Relaxed structures: Sc3In2N5

One point defect at a time was put into Sc3In2N5: N vacancy (next to 4 In and 2 Sc); Sc-on-In antisite. The perfect cell has 30 atoms. Its lattice was held, and the atoms relaxed.

A neutral Sc-on-In antisite in Sc3In2N5 (C2/m), 30-atom cell, relaxed in PBE (Quantum ESPRESSO):
30
Lattice="5.3746 -4.8741 0.0317 5.3746 4.8741 0.0317 -3.8681 0 6.9009" pbc="T T T"
Sc 0.003 0 0.006
N 3.888 -3.259 0.644
N 3.888 3.259 0.644
N 3.892 0 0.653
Sc 2.444 -1.622 1.383
Sc 7.823 0 1.421
Sc 2.444 1.622 1.383
N 6.401 -1.619 2.044
N 6.401 1.619 2.044
N 1.072 0 2.053
In 4.907 -3.247 2.781
In 4.9 0 2.767
In 4.907 3.247 2.781
N 3.415 -1.598 3.501
N 8.811 0 3.506
N 3.415 1.598 3.501
In 1.973 -3.239 4.204
Sc 1.994 0 4.17
In 1.973 3.239 4.204
N 0.5 -1.58 4.921
N 0.5 1.58 4.921
N 5.857 0 4.951
Sc -0.929 0 5.548
Sc 4.431 -1.624 5.578
Sc 4.431 1.624 5.578
N 2.958 0 6.238
N 2.991 -3.25 6.323
N 2.991 3.25 6.323
Sc 1.502 -1.619 6.922
Sc 1.502 1.619 6.922
